Monoclinic PdTa2Ge2 from first principles

PdTa2Ge2 was derived from NiTi2Ge2 (C2/m) by replacing Ti by Ta, then replacing Ni by Pd.

Method
VASP relaxed the cell in r2SCAN, with PBE PAW potentials (Ge_d, Pd, Ta_pv), a 500 eV cutoff, Gaussian smearing of 0.1 eV. A copy was also relaxed with PBEsol (GPAW) and the machine-learned potential MACE-MPA-0.

Computing times, on virtual CPUs of a shared Intel Xeon server
Method | k-points | One run
r2SCAN (VASP) | 9×9×4 | not given
PBEsol (GPAW) | 9×9×4 | 4.5 min on 8 CPUs
MACE-MPA-0 | n/a | under 1 s on 1 CPU
One run is the wall time to compute the 10-atom cell from scratch, at fixed geometry with those k-points, plus any analysis of its bands, orbitals and charges, which differs between methods.

The density of states is a broadened average over interpolated bands, and can be 20% or more from the value at the Fermi level itself.

Properties
Property | Method and value
Formation energy (eV/atom) | r2SCAN gives −0.264, PBEsol gives −0.311, MACE-MPA-0 gives −0.252
Volume per atom (Å³) | r2SCAN gives 16.41, PBEsol gives 16.15, MACE-MPA-0 gives 16.32
Bulk modulus (GPa) | MACE-MPA-0 gives 185
Density of states at E_F (states/eV per atom) | r2SCAN gives 0.21, PBEsol gives 0.24

It has no band gap in r2SCAN, and the states at the Fermi level are mainly Ta d.

Stability
At 0 K, MACE-MPA-0 finds a vibration that is very soft or unstable.

Structure
The crystal is monoclinic (C2/m). Its primitive cell in fractional coordinates:
a, b, c = 5.749, 5.749, 9.732 Å; α, β, γ = 119.33°, 119.33°, 36.54°
Ta 0.0493 0.0493 0.1963
Ta 0.9507 0.9507 0.8037
Ta 0.212 0.212 0.6136
Ta 0.788 0.788 0.3864
Pd 0.3095 0.3095 0.1618
Pd 0.6905 0.6905 0.8382
Ge 0.3694 0.3694 0.9481
Ge 0.6306 0.6306 0.0519
Ge 0.4554 0.4554 0.6005
Ge 0.5446 0.5446 0.3995